Relaxed structures: Cd2Zn3Se5

In Cd2Zn3Se5, one Cd atom in 6 (site 2 of 2) was replaced by Cu or Bi. All runs used one cell of 30 atoms, in which the atoms and the lattice relaxed.

Cd2Zn3Se5 (R3m), relaxed in r2SCAN:
{"group": "R3m", "cell": {"a": 4.124, "c": 51.079}, "sites": [["Cd", "3a", 0, 0, 0.8018], ["Cd", "3a", 0, 0, 0], ["Se", "3a", 0, 0, 0.0517], ["Se", "3a", 0, 0, 0.2499], ["Se", "3a", 0, 0, 0.4477], ["Se", "3a", 0, 0, 0.6458], ["Se", "3a", 0, 0, 0.8535], ["Zn", "3a", 0, 0, 0.2019], ["Zn", "3a", 0, 0, 0.3999], ["Zn", "3a", 0, 0, 0.598]]}

Cu substituting for Cd (site 2 of 2) in Cd2Zn3Se5 (R3m), 1 in 6, relaxed in r2SCAN:
30
Lattice="0 -7.0771 -0.0004 -6.1293 -3.5386 -0.0002 0 2.3582 -16.9231" pbc="T T T"
Cd -4.081 -4.722 -16.895
Cd 0 -4.713 -16.905
Cd -2.048 -1.184 -16.894
Se -4.071 -4.728 -14.254
Se 0 -4.701 -14.261
Se -2.058 -1.189 -14.254
Zn -2.023 -5.909 -13.469
Zn -4.106 -2.37 -13.469
Zn 0 -2.34 -13.468
Se -1.89 -5.986 -11.029
Se -4.24 -2.447 -11.028
Se 0 -2.183 -11.028
Cd -4.086 -7.077 -10.087
Cd -2.044 -3.539 -10.087
Cu 0 -0.001 -10.074
Se 0 0.001 -7.638
Se -4.086 -7.078 -7.459
Se -2.044 -3.539 -7.459
Zn 0 -4.768 -6.74
Zn -4.131 -4.693 -6.74
Zn -1.998 -1.155 -6.74
Se -4.095 -4.715 -4.28
Se 0 -4.725 -4.28
Se -2.034 -1.176 -4.28
Zn -2.046 -5.896 -3.516
Zn -4.083 -2.357 -3.516
Zn 0 -2.363 -3.505
Se -2.046 -5.896 -1.069
Se -4.083 -2.358 -1.069
Se 0 -2.363 -1.054

Cu substituting for Cd (site 2 of 2) in Cd2Zn3Se5 (R3m), 1 in 6, relaxed in PBEsol:
30
Lattice="0 -7.0323 -0.0005 -6.0906 -3.5162 -0.0003 0 2.3428 -16.7837" pbc="T T T"
Cd -4.055 -4.693 -16.75
Cd 0 -4.684 -16.761
Cd -2.035 -1.177 -16.75
Se -4.046 -4.698 -14.135
Se 0 -4.673 -14.142
Se -2.045 -1.182 -14.135
Zn -2.012 -5.871 -13.355
Zn -4.079 -2.354 -13.355
Zn 0 -2.328 -13.355
Se -1.872 -5.951 -10.93
Se -4.218 -2.435 -10.93
Se 0 -2.163 -10.929
Cd -4.06 -7.033 -10.017
Cd -2.031 -3.517 -10.017
Cu 0 -0.001 -9.982
Se 0 0.001 -7.584
Se -4.06 -7.033 -7.404
Se -2.031 -3.517 -7.404
Zn -4.104 -4.664 -6.694
Zn 0 -4.737 -6.694
Zn -1.986 -1.148 -6.694
Se -4.069 -4.685 -4.245
Se 0 -4.695 -4.245
Se -2.021 -1.169 -4.244
Zn -2.034 -5.858 -3.489
Zn -4.057 -2.342 -3.488
Zn 0 -2.348 -3.477
Se -2.033 -5.859 -1.054
Se -4.057 -2.343 -1.054
Se 0 -2.348 -1.039

Cu substituting for Cd (site 2 of 2) in Cd2Zn3Se5 (R3m), 1 in 6, relaxed in r2SCAN+D3(BJ)-ATM:
30
Lattice="0 -7.046 -0.0003 -6.1024 -3.523 -0.0001 0 2.348 -16.8582" pbc="T T T"
Cd -4.063 -4.701 -16.824
Cd 0 -4.692 -16.836
Cd -2.039 -1.178 -16.824
Se -4.053 -4.707 -14.198
Se 0 -4.681 -14.205
Se -2.049 -1.184 -14.197
Zn -2.015 -5.882 -13.415
Zn -4.087 -2.359 -13.415
Zn 0 -2.33 -13.415
Se -1.881 -5.96 -10.986
Se -4.222 -2.437 -10.985
Se 0 -2.173 -10.985
Cd -4.068 -7.046 -10.049
Cd -2.035 -3.523 -10.048
Cu 0 -0.001 -10.031
Se 0 0.001 -7.609
Se -4.068 -7.047 -7.43
Se -2.035 -3.524 -7.43
Zn -4.113 -4.673 -6.717
Zn 0 -4.747 -6.717
Zn -1.989 -1.15 -6.716
Se -4.078 -4.694 -4.265
Se 0 -4.705 -4.265
Se -2.025 -1.171 -4.264
Zn -2.038 -5.87 -3.506
Zn 0 -2.353 -3.495
Zn -4.064 -2.347 -3.506
Se -2.037 -5.87 -1.068
Se 0 -2.352 -1.053
Se -4.065 -2.347 -1.068

Bi substituting for Cd (site 2 of 2) in Cd2Zn3Se5 (R3m), 1 in 6, relaxed in r2SCAN:
30
Lattice="0 -7.1767 -0.0995 -6.1328 -3.5883 -0.0498 0 2.15 -17.2748" pbc="T T T"
Se 0 -5.094 -14.815
Se -4.073 -5.054 -14.726
Se -2.06 -1.465 -14.677
Zn 0 -2.715 -14.089
Zn -2.025 -6.261 -13.964
Zn -4.108 -2.672 -13.914
Se 0 -3.021 -11.664
Se -1.93 -6.307 -11.481
Se -4.202 -2.719 -11.431
Cd -4.006 -7.495 -10.396
Cd -2.127 -3.906 -10.346
Bi 0 -0.788 -10.026
Se -4.1 -7.033 -7.737
Se -2.033 -3.445 -7.688
Se 0 0.215 -7.295
Zn -4.063 -4.643 -6.834
Zn 0 -4.573 -6.788
Zn -2.07 -1.055 -6.784
Se -4.071 -4.724 -4.377
Se 0 -4.683 -4.347
Se -2.062 -1.136 -4.327
Zn -2.04 -5.933 -3.629
Zn -4.093 -2.345 -3.58
Zn 0 -2.325 -3.573
Se -2.047 -5.96 -1.179
Se -4.086 -2.371 -1.13
Se 0 -2.402 -1.128
Cd -4.076 -7.191 -0.108
Cd -2.056 -3.602 -0.059
Cd 0 -0.035 -0.078

Bi substituting for Cd (site 2 of 2) in Cd2Zn3Se5 (R3m), 1 in 6, relaxed in PBEsol (doubtful: this method may have relaxed the cell to another structure than the given one):
30
Lattice="0 -7.0966 0.0006 -6.1461 -3.5483 0.0003 0 2.367 -17.2762" pbc="T T T"
Se -4.105 -4.724 -14.685
Se 0 -4.736 -14.664
Se -2.041 -1.176 -14.686
Zn -2.062 -5.908 -13.96
Zn -4.084 -2.359 -13.96
Zn 0 -2.368 -13.96
Se -2.117 -5.874 -11.481
Se 0 -2.445 -11.479
Se -4.029 -2.326 -11.481
Cd -4.095 -7.096 -10.236
Cd -2.051 -3.548 -10.237
Bi 0 -0.004 -10.109
Se -4.098 -7.098 -7.594
Se -2.048 -3.549 -7.594
Se 0 -0.003 -7.218
Zn -4.049 -4.759 -6.715
Zn 0 -4.678 -6.715
Zn -2.097 -1.211 -6.715
Se -4.071 -4.744 -4.273
Se 0 -4.704 -4.273
Se -2.075 -1.196 -4.273
Zn -2.033 -5.922 -3.52
Zn -4.113 -2.374 -3.52
Zn 0 -2.347 -3.532
Se -2.04 -5.918 -1.082
Se -4.106 -2.369 -1.082
Se 0 -2.353 -1.097
Cd -4.103 -7.092 -0.05
Cd -2.043 -3.544 -0.05
Cd 0 -0.005 -0.018

Bi substituting for Cd (site 2 of 2) in Cd2Zn3Se5 (R3m), 1 in 6, relaxed in r2SCAN+D3(BJ)-ATM:
30
Lattice="0 -7.1365 -0.1293 -6.1035 -3.5682 -0.0646 0 2.0649 -17.1776" pbc="T T T"
Se 0 -5.151 -14.76
Se -4.048 -5.109 -14.663
Se -2.056 -1.54 -14.599
Zn 0 -2.784 -14.039
Zn -2.01 -6.314 -13.903
Zn -4.094 -2.746 -13.839
Se 0 -3.087 -11.627
Se -1.905 -6.379 -11.429
Se -4.198 -2.811 -11.364
Cd -3.995 -7.552 -10.371
Cd -2.109 -3.983 -10.306
Bi 0 -0.904 -9.936
Se -4.083 -6.971 -7.74
Se -2.021 -3.403 -7.676
Se 0 0.257 -7.287
Zn -4.049 -4.588 -6.833
Zn 0 -4.516 -6.77
Zn -2.055 -1.02 -6.769
Se -4.053 -4.689 -4.387
Se 0 -4.648 -4.343
Se -2.05 -1.121 -4.322
Zn -2.032 -5.896 -3.645
Zn -4.072 -2.328 -3.58
Zn 0 -2.304 -3.567
Se -2.038 -5.926 -1.204
Se -4.065 -2.357 -1.14
Se 0 -2.394 -1.133
Cd -4.054 -7.156 -0.129
Cd -2.05 -3.587 -0.064
Cd 0 -0.04 -0.079
